Relaxed structures: SnSiO4

In SnSiO4, every Si atom was replaced by C or Ge. Each began in the structure of SnSiO4, and the atoms and the lattice relaxed within its symmetry.

SnCO4 (Cc), relaxed in PBE (ABINIT):
{"group": "Cc", "cell": {"a": 10.065, "b": 8.614, "c": 4.051, "beta": 113.47}, "sites": [["C", "4a", 0.3525, 0.0856, 0.0855], ["O", "4a", 0.1953, 0.4089, 0.3721], ["O", "4a", 0.2123, 0.127, 0.8952], ["O", "4a", 0.3849, 0.0562, 0.4595], ["O", "4a", 0.4456, 0.2054, 0.0969], ["Sn", "4a", 0.1595, 0.35, 0.8355]]}

SnGeO4 (Cc), relaxed in PBE (ABINIT):
{"group": "Cc", "cell": {"a": 12.631, "b": 8.991, "c": 5.228, "beta": 113.73}, "sites": [["Ge", "4a", 0.1427, 0.3961, 0.3794], ["O", "4a", 0.0121, 0.3023, 0.1879], ["O", "4a", 0.1516, 0.4339, 0.7192], ["O", "4a", 0.2572, 0.2846, 0.3884], ["O", "4a", 0.3314, 0.0775, 0.9553], ["Sn", "4a", 0.3549, 0.1256, 0.6144]]}

SnGeO4 (Cc), held on the lattice of SnSiO4, relaxed in PBE (ABINIT):
{"group": "Cc", "cell": {"a": 12.231, "b": 9.001, "c": 5.13, "beta": 113.97}, "sites": [["Ge", "4a", 0.1451, 0.3991, 0.3843], ["O", "4a", 0.013, 0.3034, 0.1811], ["O", "4a", 0.1521, 0.4274, 0.7313], ["O", "4a", 0.2641, 0.2935, 0.3849], ["O", "4a", 0.3244, 0.0791, 0.9538], ["Sn", "4a", 0.3513, 0.1253, 0.6093]]}
